Relaxed structures: WTiC2

In WTiC2, every Ti atom was replaced by V or Zr. Each began in the structure of WTiC2, and the atoms and the lattice relaxed within its symmetry.

WTiC2 (R-3m), relaxed in vdW-DF3-opt1 (Quantum ESPRESSO):
{"group": "R-3m", "cell": {"a": 3.053, "c": 15.037}, "sites": [["C", "6c", 0, 0, 0.2508], ["Ti", "3a", 0, 0, 0], ["W", "3b", 0, 0, 0.5]]}

WTiC2 (R-3m), relaxed in r2SCAN+SOC (our DFT code):
{"group": "R-3m", "cell": {"a": 3.058, "c": 15.087}, "sites": [["C", "6c", 0, 0, 0.2504], ["Ti", "3a", 0, 0, 0], ["W", "3b", 0, 0, 0.5]]}

WTiC2 (R-3m), relaxed in HSE06 (our DFT code):
{"group": "R-3m", "cell": {"a": 3.041, "c": 15.02}, "sites": [["C", "6c", 0, 0, 0.2509], ["Ti", "3a", 0, 0, 0], ["W", "3b", 0, 0, 0.5]]}

WTiC2 (R-3m), relaxed in HISS+SOC (our DFT code):
{"group": "R-3m", "cell": {"a": 3.029, "c": 14.965}, "sites": [["C", "6c", 0, 0, 0.2509], ["Ti", "3a", 0, 0, 0], ["W", "3b", 0, 0, 0.5]]}

WVC2 (R-3m), relaxed in r2SCAN (our DFT code):
{"group": "R-3m", "cell": {"a": 3.017, "c": 14.742}, "sites": [["C", "6c", 0, 0, 0.2532], ["V", "3a", 0, 0, 0], ["W", "3b", 0, 0, 0.5]]}

WVC2 (R-3m), relaxed in vdW-DF3-opt1 (Quantum ESPRESSO):
{"group": "R-3m", "cell": {"a": 3.012, "c": 14.706}, "sites": [["C", "6c", 0, 0, 0.2537], ["V", "3a", 0, 0, 0], ["W", "3b", 0, 0, 0.5]]}

WVC2 (R-3m), relaxed in r2SCAN+SOC (our DFT code):
{"group": "R-3m", "cell": {"a": 3.016, "c": 14.747}, "sites": [["C", "6c", 0, 0, 0.2532], ["V", "3a", 0, 0, 0], ["W", "3b", 0, 0, 0.5]]}

WVC2 (R-3m), relaxed in HSE06 (our DFT code):
{"group": "R-3m", "cell": {"a": 2.997, "c": 14.639}, "sites": [["C", "6c", 0, 0, 0.2539], ["V", "3a", 0, 0, 0], ["W", "3b", 0, 0, 0.5]]}

WVC2 (R-3m), relaxed in HISS+SOC (our DFT code):
{"group": "R-3m", "cell": {"a": 2.983, "c": 14.567}, "sites": [["C", "6c", 0, 0, 0.2539], ["V", "3a", 0, 0, 0], ["W", "3b", 0, 0, 0.5]]}

WZrC2 (R-3m), relaxed in r2SCAN (our DFT code):
{"group": "R-3m", "cell": {"a": 3.188, "c": 15.662}, "sites": [["C", "6c", 0, 0, 0.244], ["W", "3b", 0, 0, 0.5], ["Zr", "3a", 0, 0, 0]]}

WZrC2 (R-3m), relaxed in vdW-DF3-opt1 (Quantum ESPRESSO):
{"group": "R-3m", "cell": {"a": 3.18, "c": 15.614}, "sites": [["C", "6c", 0, 0, 0.2441], ["W", "3b", 0, 0, 0.5], ["Zr", "3a", 0, 0, 0]]}

WZrC2 (R-3m), relaxed in r2SCAN+SOC (our DFT code):
{"group": "R-3m", "cell": {"a": 3.188, "c": 15.66}, "sites": [["C", "6c", 0, 0, 0.244], ["W", "3b", 0, 0, 0.5], ["Zr", "3a", 0, 0, 0]]}

WZrC2 (R-3m), relaxed in HSE06 (our DFT code):
{"group": "R-3m", "cell": {"a": 3.17, "c": 15.597}, "sites": [["C", "6c", 0, 0, 0.2442], ["W", "3b", 0, 0, 0.5], ["Zr", "3a", 0, 0, 0]]}

WZrC2 (R-3m), relaxed in HISS+SOC (our DFT code):
{"group": "R-3m", "cell": {"a": 3.16, "c": 15.554}, "sites": [["C", "6c", 0, 0, 0.2442], ["W", "3b", 0, 0, 0.5], ["Zr", "3a", 0, 0, 0]]}

WVC2 (R-3m), held on the lattice of WTiC2, relaxed in r2SCAN (our DFT code):
{"group": "R-3m", "cell": {"a": 3.059, "c": 15.085}, "sites": [["C", "6c", 0, 0, 0.2524], ["V", "3a", 0, 0, 0], ["W", "3b", 0, 0, 0.5]]}

WVC2 (R-3m), held on the lattice of WTiC2, relaxed in PBEsol (our DFT code):
{"group": "R-3m", "cell": {"a": 3.043, "c": 14.981}, "sites": [["C", "6c", 0, 0, 0.2529], ["V", "3a", 0, 0, 0], ["W", "3b", 0, 0, 0.5]]}

WVC2 (R-3m), held on the lattice of WTiC2, relaxed in vdW-DF3-opt1 (Quantum ESPRESSO):
{"group": "R-3m", "cell": {"a": 3.053, "c": 15.039}, "sites": [["C", "6c", 0, 0, 0.253], ["V", "3a", 0, 0, 0], ["W", "3b", 0, 0, 0.5]]}

WVC2 (R-3m), held on the lattice of WTiC2, relaxed in r2SCAN+SOC (our DFT code):
{"group": "R-3m", "cell": {"a": 3.058, "c": 15.087}, "sites": [["C", "6c", 0, 0, 0.2524], ["V", "3a", 0, 0, 0], ["W", "3b", 0, 0, 0.5]]}

WVC2 (R-3m), held on the lattice of WTiC2, relaxed in HSE06 (our DFT code):
{"group": "R-3m", "cell": {"a": 3.041, "c": 15.023}, "sites": [["C", "6c", 0, 0, 0.2531], ["V", "3a", 0, 0, 0], ["W", "3b", 0, 0, 0.5]]}

WVC2 (R-3m), held on the lattice of WTiC2, relaxed in HISS+SOC (our DFT code):
{"group": "R-3m", "cell": {"a": 3.029, "c": 14.965}, "sites": [["C", "6c", 0, 0, 0.2531], ["V", "3a", 0, 0, 0], ["W", "3b", 0, 0, 0.5]]}
